Relaxed structures: Sn2Si2Ge

A uniaxial stress strained Sn2Si2Ge along [0001]. Positive strain is tensile. Indices refer to the conventional cell of the ordered crystal (R3m). The atoms and the rest of the lattice relaxed, so that the only stress is the imposed one.

Sn2Si2Ge (R3m), relaxed in optB88-vdW (CP2K):
{"group": "R3m", "cell": {"a": 4.26, "c": 52.274}, "sites": [["Ge", "3a", 0, 0, 0.696], ["Ge", "3a", 0, 0, 0.8557], ["Si", "3a", 0, 0, 0.0982], ["Si", "3a", 0, 0, 0.2484], ["Si", "3a", 0, 0, 0.6496], ["Si", "3a", 0, 0, 0.9023], ["Sn", "3a", 0, 0, 0.0479], ["Sn", "3a", 0, 0, 0.2991], ["Sn", "3a", 0, 0, 0.4488], ["Sn", "3a", 0, 0, 0.5039]]}

Sn2Si2Ge (R3m), -0.8% uniaxial strain along [0001], relaxed in r2SCAN (our DFT code):
{"group": "R3m", "cell": {"a": 4.209, "c": 51.167}, "sites": [["Ge", "3a", 0, 0, 0.1445], ["Ge", "3a", 0, 0, 0.3038], ["Si", "3a", 0, 0, 0.0978], ["Si", "3a", 0, 0, 0.3503], ["Si", "3a", 0, 0, 0.7517], ["Si", "3a", 0, 0, 0.9016], ["Sn", "3a", 0, 0, 0.4961], ["Sn", "3a", 0, 0, 0.5512], ["Sn", "3a", 0, 0, 0.7008], ["Sn", "3a", 0, 0, 0.9522]]}

Sn2Si2Ge (R3m), -0.8% uniaxial strain along [0001], relaxed in PBEsol (our DFT code):
{"group": "R3m", "cell": {"a": 4.197, "c": 51.02}, "sites": [["Ge", "3a", 0, 0, 0.6962], ["Ge", "3a", 0, 0, 0.8555], ["Si", "3a", 0, 0, 0.0984], ["Si", "3a", 0, 0, 0.2482], ["Si", "3a", 0, 0, 0.6496], ["Si", "3a", 0, 0, 0.9024], ["Sn", "3a", 0, 0, 0.0479], ["Sn", "3a", 0, 0, 0.299], ["Sn", "3a", 0, 0, 0.4489], ["Sn", "3a", 0, 0, 0.5039]]}

Sn2Si2Ge (R3m), -0.8% uniaxial strain along [0001], relaxed in HSE06 (our DFT code):
{"group": "R3m", "cell": {"a": 4.204, "c": 51.138}, "sites": [["Ge", "3a", 0, 0, 0.1447], ["Ge", "3a", 0, 0, 0.3037], ["Si", "3a", 0, 0, 0.0979], ["Si", "3a", 0, 0, 0.3503], ["Si", "3a", 0, 0, 0.7515], ["Si", "3a", 0, 0, 0.9016], ["Sn", "3a", 0, 0, 0.4962], ["Sn", "3a", 0, 0, 0.5512], ["Sn", "3a", 0, 0, 0.7007], ["Sn", "3a", 0, 0, 0.9522]]}

Sn2Si2Ge (R3m), -0.8% uniaxial strain along [0001], relaxed in optB88-vdW (CP2K):
{"group": "R3m", "cell": {"a": 4.265, "c": 51.851}, "sites": [["Ge", "3a", 0, 0, 0.6961], ["Ge", "3a", 0, 0, 0.8556], ["Si", "3a", 0, 0, 0.0983], ["Si", "3a", 0, 0, 0.2483], ["Si", "3a", 0, 0, 0.6495], ["Si", "3a", 0, 0, 0.9023], ["Sn", "3a", 0, 0, 0.0478], ["Sn", "3a", 0, 0, 0.2992], ["Sn", "3a", 0, 0, 0.4488], ["Sn", "3a", 0, 0, 0.504]]}

Sn2Si2Ge (R3m), -1.6% uniaxial strain along [0001], relaxed in r2SCAN (our DFT code):
{"group": "R3m", "cell": {"a": 4.215, "c": 50.755}, "sites": [["Ge", "3a", 0, 0, 0.6963], ["Ge", "3a", 0, 0, 0.8553], ["Si", "3a", 0, 0, 0.0985], ["Si", "3a", 0, 0, 0.2482], ["Si", "3a", 0, 0, 0.6496], ["Si", "3a", 0, 0, 0.9023], ["Sn", "3a", 0, 0, 0.0477], ["Sn", "3a", 0, 0, 0.2993], ["Sn", "3a", 0, 0, 0.4488], ["Sn", "3a", 0, 0, 0.504]]}

Sn2Si2Ge (R3m), -1.6% uniaxial strain along [0001], relaxed in PBEsol (our DFT code):
{"group": "R3m", "cell": {"a": 4.204, "c": 50.609}, "sites": [["Ge", "3a", 0, 0, 0.6963], ["Ge", "3a", 0, 0, 0.8554], ["Si", "3a", 0, 0, 0.0985], ["Si", "3a", 0, 0, 0.2481], ["Si", "3a", 0, 0, 0.6495], ["Si", "3a", 0, 0, 0.9024], ["Sn", "3a", 0, 0, 0.0478], ["Sn", "3a", 0, 0, 0.2991], ["Sn", "3a", 0, 0, 0.4488], ["Sn", "3a", 0, 0, 0.504]]}

Sn2Si2Ge (R3m), -1.6% uniaxial strain along [0001], relaxed in HSE06 (our DFT code):
{"group": "R3m", "cell": {"a": 4.21, "c": 50.726}, "sites": [["Ge", "3a", 0, 0, 0.6964], ["Ge", "3a", 0, 0, 0.8552], ["Si", "3a", 0, 0, 0.0985], ["Si", "3a", 0, 0, 0.2483], ["Si", "3a", 0, 0, 0.6496], ["Si", "3a", 0, 0, 0.9022], ["Sn", "3a", 0, 0, 0.0478], ["Sn", "3a", 0, 0, 0.2994], ["Sn", "3a", 0, 0, 0.4487], ["Sn", "3a", 0, 0, 0.5039]]}

Sn2Si2Ge (R3m), -1.6% uniaxial strain along [0001], relaxed in optB88-vdW (CP2K):
{"group": "R3m", "cell": {"a": 4.271, "c": 51.433}, "sites": [["Ge", "3a", 0, 0, 0.1445], ["Ge", "3a", 0, 0, 0.3038], ["Si", "3a", 0, 0, 0.0976], ["Si", "3a", 0, 0, 0.3505], ["Si", "3a", 0, 0, 0.7517], ["Si", "3a", 0, 0, 0.9016], ["Sn", "3a", 0, 0, 0.496], ["Sn", "3a", 0, 0, 0.5513], ["Sn", "3a", 0, 0, 0.7008], ["Sn", "3a", 0, 0, 0.9522]]}

Sn2Si2Ge (R3m), -2.4% uniaxial strain along [0001], relaxed in r2SCAN (our DFT code):
{"group": "R3m", "cell": {"a": 4.222, "c": 50.342}, "sites": [["Ge", "3a", 0, 0, 0.6965], ["Ge", "3a", 0, 0, 0.8552], ["Si", "3a", 0, 0, 0.0986], ["Si", "3a", 0, 0, 0.2481], ["Si", "3a", 0, 0, 0.6495], ["Si", "3a", 0, 0, 0.9024], ["Sn", "3a", 0, 0, 0.0477], ["Sn", "3a", 0, 0, 0.2994], ["Sn", "3a", 0, 0, 0.4487], ["Sn", "3a", 0, 0, 0.5041]]}

Sn2Si2Ge (R3m), -2.4% uniaxial strain along [0001], relaxed in PBEsol (our DFT code):
{"group": "R3m", "cell": {"a": 4.211, "c": 50.197}, "sites": [["Ge", "3a", 0, 0, 0.6964], ["Ge", "3a", 0, 0, 0.8553], ["Si", "3a", 0, 0, 0.0987], ["Si", "3a", 0, 0, 0.248], ["Si", "3a", 0, 0, 0.6493], ["Si", "3a", 0, 0, 0.9025], ["Sn", "3a", 0, 0, 0.0477], ["Sn", "3a", 0, 0, 0.2992], ["Sn", "3a", 0, 0, 0.4487], ["Sn", "3a", 0, 0, 0.5041]]}

Sn2Si2Ge (R3m), -2.4% uniaxial strain along [0001], relaxed in HSE06 (our DFT code):
{"group": "R3m", "cell": {"a": 4.217, "c": 50.314}, "sites": [["Ge", "3a", 0, 0, 0.6966], ["Ge", "3a", 0, 0, 0.8551], ["Si", "3a", 0, 0, 0.0986], ["Si", "3a", 0, 0, 0.2482], ["Si", "3a", 0, 0, 0.6495], ["Si", "3a", 0, 0, 0.9023], ["Sn", "3a", 0, 0, 0.0477], ["Sn", "3a", 0, 0, 0.2994], ["Sn", "3a", 0, 0, 0.4486], ["Sn", "3a", 0, 0, 0.504]]}

Sn2Si2Ge (R3m), -2.4% uniaxial strain along [0001], relaxed in optB88-vdW (CP2K):
{"group": "R3m", "cell": {"a": 4.278, "c": 51.015}, "sites": [["Ge", "3a", 0, 0, 0.6963], ["Ge", "3a", 0, 0, 0.8554], ["Si", "3a", 0, 0, 0.0986], ["Si", "3a", 0, 0, 0.2482], ["Si", "3a", 0, 0, 0.6494], ["Si", "3a", 0, 0, 0.9025], ["Sn", "3a", 0, 0, 0.0477], ["Sn", "3a", 0, 0, 0.2993], ["Sn", "3a", 0, 0, 0.4486], ["Sn", "3a", 0, 0, 0.5041]]}

Sn2Si2Ge (R3m), -2.4% uniaxial strain along [0001], other dimensions held, relaxed in r2SCAN (our DFT code):
{"group": "R3m", "cell": {"a": 4.203, "c": 50.342}, "sites": [["Ge", "3a", 0, 0, 0.1447], ["Ge", "3a", 0, 0, 0.3036], ["Si", "3a", 0, 0, 0.0976], ["Si", "3a", 0, 0, 0.3505], ["Si", "3a", 0, 0, 0.7519], ["Si", "3a", 0, 0, 0.9014], ["Sn", "3a", 0, 0, 0.496], ["Sn", "3a", 0, 0, 0.5513], ["Sn", "3a", 0, 0, 0.7007], ["Sn", "3a", 0, 0, 0.9523]]}

Sn2Si2Ge (R3m), -2.4% uniaxial strain along [0001], other dimensions held, relaxed in PBEsol (our DFT code):
{"group": "R3m", "cell": {"a": 4.19, "c": 50.197}, "sites": [["Ge", "3a", 0, 0, 0.1446], ["Ge", "3a", 0, 0, 0.3036], ["Si", "3a", 0, 0, 0.0974], ["Si", "3a", 0, 0, 0.3506], ["Si", "3a", 0, 0, 0.752], ["Si", "3a", 0, 0, 0.9014], ["Sn", "3a", 0, 0, 0.4959], ["Sn", "3a", 0, 0, 0.5512], ["Sn", "3a", 0, 0, 0.7009], ["Sn", "3a", 0, 0, 0.9522]]}

Sn2Si2Ge (R3m), -2.4% uniaxial strain along [0001], other dimensions held, relaxed in HSE06 (our DFT code):
{"group": "R3m", "cell": {"a": 4.198, "c": 50.314}, "sites": [["Ge", "3a", 0, 0, 0.6965], ["Ge", "3a", 0, 0, 0.8552], ["Si", "3a", 0, 0, 0.0986], ["Si", "3a", 0, 0, 0.2482], ["Si", "3a", 0, 0, 0.6495], ["Si", "3a", 0, 0, 0.9023], ["Sn", "3a", 0, 0, 0.0477], ["Sn", "3a", 0, 0, 0.2994], ["Sn", "3a", 0, 0, 0.4487], ["Sn", "3a", 0, 0, 0.5039]]}

Sn2Si2Ge (R3m), -2.4% uniaxial strain along [0001], other dimensions held, relaxed in optB88-vdW (CP2K):
{"group": "R3m", "cell": {"a": 4.26, "c": 51.015}, "sites": [["Ge", "3a", 0, 0, 0.1446], ["Ge", "3a", 0, 0, 0.3037], ["Si", "3a", 0, 0, 0.0975], ["Si", "3a", 0, 0, 0.3506], ["Si", "3a", 0, 0, 0.7518], ["Si", "3a", 0, 0, 0.9015], ["Sn", "3a", 0, 0, 0.496], ["Sn", "3a", 0, 0, 0.5513], ["Sn", "3a", 0, 0, 0.7007], ["Sn", "3a", 0, 0, 0.9523]]}
